Na3SbTe4 (Pm-3m)

Na3SbTe4 was built from Ag3SbTe4 (Pm-3m) by replacing Ag by Na.

How was it computed?
The geometry is from PBEsol (VASP, 520 eV cutoff) under symmetry constraints. Values from the machine-learned potential PET-OMat-S follow a separate relaxation.

Computing times, on virtual CPUs of a shared server
Method | k-points | One run
PBEsol (VASP) | 7×7×7 | 85 s on 1 CPU
rSCAN (VASP) | 7×7×7 | 4.6 min on 2 CPUs
PET-OMat-S | n/a | under 1 s on 1 CPU
One run is the wall time to compute the 8-atom cell from scratch, at fixed geometry with those k-points, plus any analysis of its bands, orbitals and charges, which differs between methods.

A machine-learned potential finds that this structure, once disturbed, distorts and gains at least 195 meV per atom. The density of states is a broadened average over interpolated bands, and can be 20% or more from the value at the Fermi level itself.

Where are the atoms?
The crystal is cubic, Pm-3m (No. 221), with a = 6.184 Å. Its sites are Na 3c (0, 1/2, 1/2); Sb 1b (1/2, 1/2, 1/2); Te 3d (0, 0, 1/2), 1a (0, 0, 0).

What does the calculation predict?
Property | Method and value
Formation energy (eV/atom) | PBEsol gives −0.171, PET-OMat-S gives −0.220
Volume per atom (Å³) | PBEsol gives 29.57, PET-OMat-S gives 31.45
Density of states at E_F (states/eV per atom) | PBEsol gives 0.79
Highest phonon at Γ (cm⁻¹) | PBEsol gives 190, PET-OMat-S gives 169

It has no band gap in PBEsol, and the states at the Fermi level are mainly Te p and Sb p.

What is known of its stability?
At 0 K, PBEsol finds it unstable, with imaginary vibration at the zone centre (down to 49i cm⁻¹).